Relaxed structures: Ti5Ge3

In Ti5Ge3, one Ti atom in 20 (8-fold site) was replaced by Na, Fe or Pt. All runs used one cell of 32 atoms, in which the atoms and the lattice relaxed.

Na substituting for Ti (8-fold site) in Ti5Ge3 (P63/mcm), 1 in 20, relaxed in r2SCAN:
{"group": "P312", "cell": {"a": 7.559, "c": 10.466}, "sites": [["Ge", "6l", 0.0005, 0.3892, 0.3761], ["Ge", "6l", 0.3895, 0.003, 0.8715], ["Na", "1c", "1/3", "2/3", 0], ["Ti", "1d", "1/3", "2/3", 0.5], ["Ti", "1e", "2/3", "1/3", 0], ["Ti", "1f", "2/3", "1/3", 0.5], ["Ti", "2h", "1/3", "2/3", 0.2536], ["Ti", "2i", "2/3", "1/3", 0.2522], ["Ti", "6l", 0.2483, 0.0009, 0.1275], ["Ti", "6l", 0.25, 0.0008, 0.6234]]}

Na substituting for Ti (8-fold site) in Ti5Ge3 (P63/mcm), 1 in 20, relaxed in PBEsol:
{"group": "P312", "cell": {"a": 7.51, "c": 10.365}, "sites": [["Ge", "6l", 0.0004, 0.3899, 0.376], ["Ge", "6l", 0.3906, 0.0032, 0.8716], ["Na", "1c", "1/3", "2/3", 0], ["Ti", "1d", "1/3", "2/3", 0.5], ["Ti", "1e", "2/3", "1/3", 0], ["Ti", "1f", "2/3", "1/3", 0.5], ["Ti", "2h", "1/3", "2/3", 0.2538], ["Ti", "2i", "2/3", "1/3", 0.2521], ["Ti", "6l", 0.2473, 0.0009, 0.1273], ["Ti", "6l", 0.2493, 0.0006, 0.6238]]}

Na substituting for Ti (8-fold site) in Ti5Ge3 (P63/mcm), 1 in 20, relaxed in HSE06:
{"group": "P312", "cell": {"a": 7.53, "c": 10.411}, "sites": [["Ge", "6l", 0.0004, 0.3899, 0.376], ["Ge", "6l", 0.3902, 0.003, 0.8717], ["Na", "1c", "1/3", "2/3", 0], ["Ti", "1d", "1/3", "2/3", 0.5], ["Ti", "1e", "2/3", "1/3", 0], ["Ti", "1f", "2/3", "1/3", 0.5], ["Ti", "2h", "1/3", "2/3", 0.2538], ["Ti", "2i", "2/3", "1/3", 0.2523], ["Ti", "6l", 0.2469, 0.001, 0.1277], ["Ti", "6l", 0.2486, 0.0009, 0.6232]]}

Fe substituting for Ti (8-fold site) in Ti5Ge3 (P63/mcm), 1 in 20, spin-polarized, relaxed in r2SCAN:
{"group": "P312", "cell": {"a": 7.523, "c": 10.368}, "sites": [["Fe", "1c", "1/3", "2/3", 0], ["Ge", "6l", 0.0006, 0.3897, 0.3747], ["Ge", "6l", 0.0016, 0.3912, 0.8774], ["Ti", "1d", "1/3", "2/3", 0.5], ["Ti", "1e", "2/3", "1/3", 0], ["Ti", "1f", "2/3", "1/3", 0.5], ["Ti", "2h", "1/3", "2/3", 0.2476], ["Ti", "2i", "2/3", "1/3", 0.2497], ["Ti", "6l", 0.2503, 0.0001, 0.6265], ["Ti", "6l", 0.2509, 0.0004, 0.1243]]}

Fe substituting for Ti (8-fold site) in Ti5Ge3 (P63/mcm), 1 in 20, spin-polarized, relaxed in PBEsol:
{"group": "P312", "cell": {"a": 7.466, "c": 10.242}, "sites": [["Fe", "1c", "1/3", "2/3", 0], ["Ge", "6l", 0.0009, 0.3906, 0.3743], ["Ge", "6l", 0.0037, 0.3942, 0.8797], ["Ti", "1d", "1/3", "2/3", 0.5], ["Ti", "1e", "2/3", "1/3", 0], ["Ti", "1f", "2/3", "1/3", 0.5], ["Ti", "2h", "1/3", "2/3", 0.2464], ["Ti", "2i", "2/3", "1/3", 0.2488], ["Ti", "6l", 0.2489, 0.0017, 0.1247], ["Ti", "6l", 0.2498, 0, 0.6268]]}

Fe substituting for Ti (8-fold site) in Ti5Ge3 (P63/mcm), 1 in 20, spin-polarized, relaxed in HSE06:
{"group": "P312", "cell": {"a": 7.499, "c": 10.35}, "sites": [["Fe", "1c", "1/3", "2/3", 0], ["Ge", "6l", 0.0001, 0.3895, 0.3749], ["Ge", "6l", 0.0007, 0.3907, 0.8762], ["Ti", "1d", "1/3", "2/3", 0.5], ["Ti", "1e", "2/3", "1/3", 0], ["Ti", "1f", "2/3", "1/3", 0.5], ["Ti", "2h", "1/3", "2/3", 0.2482], ["Ti", "2i", "2/3", "1/3", 0.2495], ["Ti", "6l", 0.0001, 0.2501, 0.6269], ["Ti", "6l", 0.2504, 0.0004, 0.1244]]}

Pt substituting for Ti (8-fold site) in Ti5Ge3 (P63/mcm), 1 in 20, relaxed in r2SCAN:
{"group": "P312", "cell": {"a": 7.542, "c": 10.396}, "sites": [["Ge", "6l", 0.0004, 0.3889, 0.3755], ["Ge", "6l", 0.391, 0.004, 0.8752], ["Pt", "1c", "1/3", "2/3", 0], ["Ti", "1d", "1/3", "2/3", 0.5], ["Ti", "1e", "2/3", "1/3", 0], ["Ti", "1f", "2/3", "1/3", 0.5], ["Ti", "2h", "1/3", "2/3", 0.253], ["Ti", "2i", "2/3", "1/3", 0.2511], ["Ti", "6l", 0.0001, 0.2504, 0.6272], ["Ti", "6l", 0.2502, 0, 0.124]]}

Pt substituting for Ti (8-fold site) in Ti5Ge3 (P63/mcm), 1 in 20, relaxed in PBEsol:
{"group": "P312", "cell": {"a": 7.492, "c": 10.306}, "sites": [["Ge", "6l", 0.0002, 0.3896, 0.3755], ["Ge", "6l", 0.3917, 0.0041, 0.875], ["Pt", "1c", "1/3", "2/3", 0], ["Ti", "1d", "1/3", "2/3", 0.5], ["Ti", "1e", "2/3", "1/3", 0], ["Ti", "1f", "2/3", "1/3", 0.5], ["Ti", "2h", "1/3", "2/3", 0.2532], ["Ti", "2i", "2/3", "1/3", 0.2511], ["Ti", "6l", 0.0001, 0.2494, 0.124], ["Ti", "6l", 0.0003, 0.2499, 0.6273]]}

Pt substituting for Ti (8-fold site) in Ti5Ge3 (P63/mcm), 1 in 20, relaxed in HSE06:
{"group": "P312", "cell": {"a": 7.514, "c": 10.346}, "sites": [["Ge", "6l", 0.0004, 0.3897, 0.3755], ["Ge", "6l", 0.3921, 0.0032, 0.8756], ["Pt", "1c", "1/3", "2/3", 0], ["Ti", "1d", "1/3", "2/3", 0.5], ["Ti", "1e", "2/3", "1/3", 0], ["Ti", "1f", "2/3", "1/3", 0.5], ["Ti", "2h", "1/3", "2/3", 0.2543], ["Ti", "2i", "2/3", "1/3", 0.2508], ["Ti", "6l", 0.2487, 0.0013, 0.1242], ["Ti", "6l", 0.2488, 0.0005, 0.6269]]}
